Relaxed structures: Ti2PtNiSi4

In Ti2PtNiSi4, every Ti atom was replaced by V, Zr or Hf. Each began in the structure of Ti2PtNiSi4, and the atoms and the lattice relaxed within its symmetry.

Ti2PtNiSi4 (Pm), relaxed in PBE (CP2K):
{"group": "Pm", "cell": {"a": 5.454, "b": 3.65, "c": 6.011, "beta": 90.47}, "sites": [["Ni", "1b", 0.1903, 0.5, 0.0004], ["Pt", "1a", 0.8071, 0, 0.9953], ["Si", "1a", 0.163, 0, 0.7455], ["Si", "1a", 0.3988, 0, 0.1679], ["Si", "1b", 0.5654, 0.5, 0.8261], ["Si", "1b", 0.868, 0.5, 0.2655], ["Ti", "1a", 0.7203, 0, 0.5243], ["Ti", "1b", 0.2873, 0.5, 0.4749]]}

V2PtNiSi4 (Pm), relaxed in LDA (VASP):
{"group": "Pm", "cell": {"a": 5.614, "b": 3.317, "c": 5.839, "beta": 90.36}, "sites": [["Ni", "1b", 0.2065, 0.5, 0.0021], ["Pt", "1a", 0.7882, 0, 0.9942], ["Si", "1a", 0.1207, 0, 0.7426], ["Si", "1a", 0.4119, 0, 0.2046], ["Si", "1b", 0.5582, 0.5, 0.7875], ["Si", "1b", 0.9106, 0.5, 0.2694], ["V", "1a", 0.7382, 0, 0.5101], ["V", "1b", 0.2657, 0.5, 0.4896]]}

V2PtNiSi4 (Pm), relaxed in PBE (CP2K):
{"group": "Pm", "cell": {"a": 5.721, "b": 3.382, "c": 5.913, "beta": 90.42}, "sites": [["Ni", "1b", 0.2083, 0.5, 0.0024], ["Pt", "1a", 0.7864, 0, 0.994], ["Si", "1a", 0.1181, 0, 0.7435], ["Si", "1a", 0.4131, 0, 0.2055], ["Si", "1b", 0.5604, 0.5, 0.7877], ["Si", "1b", 0.9102, 0.5, 0.2676], ["V", "1a", 0.7386, 0, 0.5085], ["V", "1b", 0.2649, 0.5, 0.4909]]}

Zr2PtNiSi4 (Pm), relaxed in LDA (VASP):
{"group": "Pm", "cell": {"a": 5.467, "b": 3.672, "c": 6.223, "beta": 90.05}, "sites": [["Ni", "1b", 0.1906, 0.5, 0.998], ["Pt", "1a", 0.8043, 0, 0.9952], ["Si", "1a", 0.1715, 0, 0.7675], ["Si", "1a", 0.3936, 0, 0.157], ["Si", "1b", 0.5639, 0.5, 0.8357], ["Si", "1b", 0.8621, 0.5, 0.2443], ["Zr", "1a", 0.7362, 0, 0.5274], ["Zr", "1b", 0.2778, 0.5, 0.4749]]}

Zr2PtNiSi4 (Pm), relaxed in PBE (CP2K):
{"group": "Pm", "cell": {"a": 5.591, "b": 3.726, "c": 6.287, "beta": 90.01}, "sites": [["Ni", "1b", 0.1928, 0.5, 0.998], ["Pt", "1a", 0.8012, 0, 0.9955], ["Si", "1a", 0.167, 0, 0.7676], ["Si", "1a", 0.3956, 0, 0.1573], ["Si", "1b", 0.5654, 0.5, 0.8352], ["Si", "1b", 0.8649, 0.5, 0.2443], ["Zr", "1a", 0.7368, 0, 0.526], ["Zr", "1b", 0.2764, 0.5, 0.4761]]}

Hf2PtNiSi4 (Pm), relaxed in PBE (CP2K):
{"group": "Pm", "cell": {"a": 5.56, "b": 3.714, "c": 6.237, "beta": 90.05}, "sites": [["Hf", "1a", 0.7366, 0, 0.5265], ["Hf", "1b", 0.2765, 0.5, 0.4754], ["Ni", "1b", 0.1932, 0.5, 0.999], ["Pt", "1a", 0.8006, 0, 0.9943], ["Si", "1a", 0.1671, 0, 0.765], ["Si", "1a", 0.396, 0, 0.1601], ["Si", "1b", 0.5656, 0.5, 0.8328], ["Si", "1b", 0.8645, 0.5, 0.247]]}

Zr2PtNiSi4 (Pm), held on the lattice of Ti2PtNiSi4, relaxed in LDA (VASP):
{"group": "Pm", "cell": {"a": 5.303, "b": 3.62, "c": 5.904, "beta": 90.64}, "sites": [["Ni", "1b", 0.1858, 0.5, 0.9958], ["Pt", "1a", 0.8158, 0, 0], ["Si", "1a", 0.1835, 0, 0.7592], ["Si", "1a", 0.3956, 0, 0.155], ["Si", "1b", 0.5642, 0.5, 0.8386], ["Si", "1b", 0.8447, 0.5, 0.2517], ["Zr", "1a", 0.7328, 0, 0.532], ["Zr", "1b", 0.2776, 0.5, 0.4675]]}

Zr2PtNiSi4 (Pm), held on the lattice of Ti2PtNiSi4, relaxed in PBE (CP2K):
{"group": "Pm", "cell": {"a": 5.456, "b": 3.649, "c": 6.012, "beta": 90.47}, "sites": [["Ni", "1b", 0.1874, 0.5, 0.9972], ["Pt", "1a", 0.8098, 0, 0.9979], ["Si", "1a", 0.1754, 0, 0.7612], ["Si", "1a", 0.3981, 0, 0.1553], ["Si", "1b", 0.5629, 0.5, 0.8379], ["Si", "1b", 0.8551, 0.5, 0.2504], ["Zr", "1a", 0.7338, 0, 0.5298], ["Zr", "1b", 0.2774, 0.5, 0.4703]]}
